Relaxed structures: Zn3Se2Te

In Zn3Se2Te, one Zn atom in 12 (next to 3 Se and 1 Te) was replaced by Fe or In. All runs used one cell of 24 atoms, in which the atoms and the lattice relaxed.

Zn3Se2Te (C222), relaxed in HSE06:
{"group": "C222", "cell": {"a": 5.856, "b": 17.546, "c": 5.847}, "sites": [["Se", "2a", 0, 0, 0], ["Se", "2c", 0, 0.5, 0.5], ["Se", "4g", 0, 0.3364, 0], ["Te", "4h", 0, 0.1657, 0.5], ["Zn", "4k", 0.25, 0.25, 0.774], ["Zn", "8l", 0.241, 0.4207, 0.244]]}

Fe substituting for Zn (next to 3 Se and 1 Te) in Zn3Se2Te (C222), 1 in 12, spin-polarized, relaxed in r2SCAN:
24
Lattice="5.8481 0.0012 5.8112 -5.8435 -0.0057 5.8067 2.9177 -8.6994 0.0044" pbc="T T T"
Zn 1.387 -7.313 1.49
Zn 1.517 -1.378 1.495
Se -0.01 -5.849 2.914
Se 2.923 -2.838 2.918
Se -0.036 -0.009 2.902
Zn 1.465 -4.353 4.229
Fe 4.446 -7.368 4.268
Zn -1.412 -7.323 4.33
Zn -1.536 -1.394 4.331
Zn 4.34 -1.372 4.331
Se -0.006 -8.698 5.823
Se 5.844 -8.69 5.812
Te -2.922 -5.818 5.823
Te 2.942 -5.844 5.781
Te 0 -2.881 5.815
Te 5.85 -2.88 5.818
Zn 1.42 -7.305 7.294
Zn 1.514 -1.373 7.299
Zn 4.381 -4.36 7.394
Zn -1.458 -4.347 7.415
Se 2.924 -8.696 8.721
Se 0.016 -5.855 8.723
Se 2.922 -2.851 8.707
Zn 1.472 -4.348 10.031

Fe substituting for Zn (next to 3 Se and 1 Te) in Zn3Se2Te (C222), 1 in 12, spin-polarized, relaxed in PBEsol:
24
Lattice="5.7819 0.0037 5.7754 -5.7781 -0.0046 5.7716 2.8838 -8.6442 0.0016" pbc="T T T"
Zn 1.377 -7.281 1.481
Zn 1.495 -1.362 1.484
Se 2.888 -8.631 2.904
Se -0.007 -5.818 2.893
Se 2.887 -2.823 2.892
Zn 1.454 -4.334 4.194
Zn -1.398 -7.278 4.301
Fe 4.403 -7.3 4.256
Zn -1.497 -1.377 4.298
Zn 4.273 -1.356 4.299
Te 2.935 -5.815 5.738
Se -0.001 -8.644 5.779
Se 5.748 -8.621 5.763
Te -2.898 -5.78 5.781
Te 0.007 -2.875 5.777
Te 5.772 -2.853 5.78
Zn 1.397 -7.257 7.248
Zn 1.495 -1.364 7.255
Zn -1.446 -4.323 7.365
Zn 4.329 -4.327 7.356
Se 2.884 -8.639 8.665
Se -0.013 -5.828 8.679
Se 2.889 -2.827 8.659
Zn 1.442 -4.316 9.966

Fe substituting for Zn (next to 3 Se and 1 Te) in Zn3Se2Te (C222), 1 in 12, spin-polarized, relaxed in HSE06:
24
Lattice="5.8803 0.0015 5.8482 -5.8751 -0.0051 5.843 2.9339 -8.7633 0.004" pbc="T T T"
Zn 1.399 -7.363 1.499
Zn 1.522 -1.394 1.499
Se -0.009 -5.891 2.931
Se 2.938 -2.861 2.935
Se -0.04 -0.016 2.913
Fe 4.469 -7.415 4.301
Zn 1.468 -4.381 4.255
Zn -1.42 -7.375 4.356
Zn -1.545 -1.402 4.358
Zn 4.367 -1.388 4.358
Te 2.945 -5.871 5.83
Te -0.002 -2.898 5.85
Se -0.008 -8.762 5.859
Te -2.935 -5.859 5.859
Te 5.883 -2.907 5.852
Se 2.953 0 5.853
Zn 1.427 -7.363 7.339
Zn 1.523 -1.387 7.347
Zn 4.405 -4.39 7.443
Zn -1.465 -4.376 7.456
Se 2.94 -8.761 8.776
Se 0.024 -5.886 8.769
Se 2.939 -2.872 8.765
Zn 1.485 -4.38 10.096

In substituting for Zn (next to 3 Se and 1 Te) in Zn3Se2Te (C222), 1 in 12, relaxed in r2SCAN:
24
Lattice="5.913 0.0035 5.9032 -5.8554 -0.063 5.8457 2.8922 -8.7992 0.059" pbc="T T T"
Zn 1.505 -1.43 1.488
Zn 1.343 -7.357 1.587
Se -0.187 -0.136 2.812
Se -0.05 -5.911 3.014
Se 2.924 -2.847 2.98
In 4.588 -7.573 4.266
Zn 1.463 -4.392 4.298
Zn -1.452 -7.442 4.424
Zn -1.592 -1.444 4.372
Zn 4.395 -1.418 4.42
Se -0.051 -8.832 5.944
Te -2.957 -5.933 5.938
Te 2.944 -5.876 5.911
Te 5.905 -2.958 5.907
Te 0.01 -2.87 5.871
Se 3.07 -0.133 6.097
Zn 1.451 -7.456 7.376
Zn -1.466 -4.356 7.44
Zn 4.434 -4.417 7.531
Zn 1.531 -1.471 7.497
Se 0.14 -5.791 8.681
Se 2.908 -8.823 8.908
Se 2.963 -2.949 8.877
Zn 1.55 -4.46 10.182

In substituting for Zn (next to 3 Se and 1 Te) in Zn3Se2Te (C222), 1 in 12, relaxed in PBEsol:
24
Lattice="5.8726 0.0044 5.8641 -5.8203 -0.0568 5.8119 2.8773 -8.7397 0.0523" pbc="T T T"
Zn 1.502 -1.421 1.474
Zn 1.339 -7.291 1.568
Se -0.185 -0.137 2.785
Se -0.049 -5.867 2.994
Se 2.907 -2.828 2.958
In 4.541 -7.521 4.247
Zn 1.454 -4.359 4.267
Zn -1.58 -1.432 4.346
Zn -1.441 -7.388 4.393
Zn 4.366 -1.406 4.385
Te 0.011 -2.849 5.834
Se -0.048 -8.769 5.899
Te -2.933 -5.882 5.896
Te 2.918 -5.826 5.88
Te 5.866 -2.938 5.864
Se 3.054 -0.128 6.054
Zn 1.44 -7.407 7.328
Zn -1.456 -4.322 7.396
Zn 1.52 -1.456 7.447
Zn 4.406 -4.38 7.483
Se 0.129 -5.761 8.629
Se 2.892 -8.758 8.845
Se 2.942 -2.925 8.818
Zn 1.534 -4.428 10.113

In substituting for Zn (next to 3 Se and 1 Te) in Zn3Se2Te (C222), 1 in 12, relaxed in HSE06:
24
Lattice="5.9438 -0.0005 5.9392 -5.8777 -0.0649 5.8732 2.9072 -8.8531 0.0655" pbc="T T T"
Zn 1.508 -1.433 1.503
Zn 1.349 -7.392 1.607
Se -0.193 -0.132 2.826
Se -0.052 -5.937 3.038
Se 2.937 -2.865 3.002
In 4.64 -7.66 4.275
Zn 1.481 -4.425 4.339
Zn -1.596 -1.459 4.39
Zn -1.457 -7.485 4.457
Zn 4.413 -1.425 4.456
Te 2.986 -5.939 5.922
Te 5.936 -2.977 5.944
Te 0.016 -2.886 5.906
Se -0.045 -8.888 5.979
Te -2.969 -5.965 5.972
Se 3.091 -0.134 6.144
Zn 1.464 -7.491 7.417
Zn -1.466 -4.381 7.48
Zn 1.546 -1.483 7.546
Zn 4.453 -4.453 7.565
Se 0.137 -5.828 8.732
Se 2.981 -2.979 8.926
Se 2.926 -8.877 8.965
Zn 1.559 -4.494 10.238
